CuCo6Ni5 (P3m1)

This crystal was built from FeCo6Ni5 (P3m1; itself made from Co by substitution) by replacing Fe by Cu.

How was it computed?
Structure relaxed by PBE in a DFT program. Also run on that structure: r2SCAN. Relaxed separately: the machine-learned potential PET-OMat-S.

Computing times, on virtual CPUs of a shared Intel Xeon (Granite Rapids) server
Method | k-points | One run
PBE | 16×16×2 | 1.8 min on 12 CPUs
r2SCAN | 16×16×2 | 4.6 min on 4 CPUs
PET-OMat-S | n/a | under 1 s on 1 CPU
One run is the wall time to compute the 12-atom cell from scratch, at fixed geometry with those k-points, plus any analysis of its bands, orbitals and charges, which differs between methods.

The density of states is a broadened average over interpolated bands, and can be 20% or more from the value at the Fermi level itself. The spins were started parallel, and another order may lie lower.

What does the calculation predict?
Property | Method and value
Formation energy (eV/atom) | PBE gives 0.004, PET-OMat-S gives 0.004
Spin moment per atom (μB) | PBE gives 1.06, r2SCAN gives 1.20
Volume per atom (Å³) | PBE gives 10.96, PET-OMat-S gives 10.86
Bulk modulus (GPa) | PET-OMat-S gives 171
Density of states within 0.4 eV of E_F (states/eV per atom) | PBE gives 1.09, r2SCAN gives 0.85

It has no band gap in PBE, and the states at the Fermi level are mainly Ni d and Co d.

What is known of its stability?
At 0 K, PET-OMat-S finds no imaginary vibration at the zone centre.

Where are the atoms?
The crystal is trigonal (P3m1). Its primitive cell in fractional coordinates:
a, b, c = 2.496, 2.496, 24.378 Å; α, β, γ = 90°, 90°, 120°
Cu 0.3333 0.6667 0.2085
Co 0.3333 0.6667 0.3779
Co 0.6667 0.3333 0.4588
Co 0.3333 0.6667 0.7093
Co 0.6667 0.3333 0.7906
Co 0.3333 0.6667 0.8745
Co 0.6667 0.3333 0.9559
Ni 0.3333 0.6667 0.0385
Ni 0.6667 0.3333 0.1225
Ni 0.6667 0.3333 0.2952
Ni 0.3333 0.6667 0.5419
Ni 0.6667 0.3333 0.6265